Crystal record: Cr5P4Cl4 (P3m1)

This crystal was modelled from Cr5P4I4 (P3m1; itself made from Cr5Te8 by substitution) by replacing I by Cl.

How was it computed?
Structure relaxed by PBEsol in a DFT program.

Computing times, on virtual CPUs of a shared Intel Xeon (Granite Rapids) server
Method | k-points | One run
PBEsol | 5×5×5 | 2.1 min on 2 CPUs
One run is the wall time to compute the 13-atom cell from scratch, at fixed geometry with those k-points, plus any analysis of its bands, orbitals and charges, which differs between methods.

The density of states is a broadened average over interpolated bands, and can be 20% or more from the value at the Fermi level itself. The formation energy's elemental references include orthorhombic P. Bulk Cr5P4Cl4 was computed with parallel spins. At its relaxed geometry under PBEsol, the lower of two antiparallel starts ends about 95 meV per magnetic atom higher, and no other order was tried.

Where are the atoms?
The crystal is trigonal (P3m1). Its primitive cell in POSCAR format:
Cr5P4Cl4
1.0
-3.3943 -5.8791 0
6.7886 0 0
0 0 5.7182
P Cr Cl
4 5 4
Direct
0 0 0.2066
0.4941 0.9881 0.2428
0.0119 0.5059 0.2428
0.4941 0.5059 0.2428
0.8277 0.1723 0.0368
0.8277 0.6553 0.0368
0.3447 0.1723 0.0368
0.3333 0.6667 0.476
0.3333 0.6667 0.0117
0.6667 0.3333 0.7645
0.168 0.336 0.7341
0.168 0.832 0.7341
0.664 0.832 0.7341

What does the calculation predict?
Method | Formation energy (eV/atom) | Spin moment per atom (μB) | Volume per atom (Å³) | Density of states within 0.4 eV of E_F (states/eV per atom)
PBEsol | −0.393 | 0.94 | 17.56 | 0.34

It has no band gap in PBEsol, and the states at the Fermi level are mainly Cr d. The machine-learned potential SevenNet-0 has no result, as it relaxes the crystal to another structure.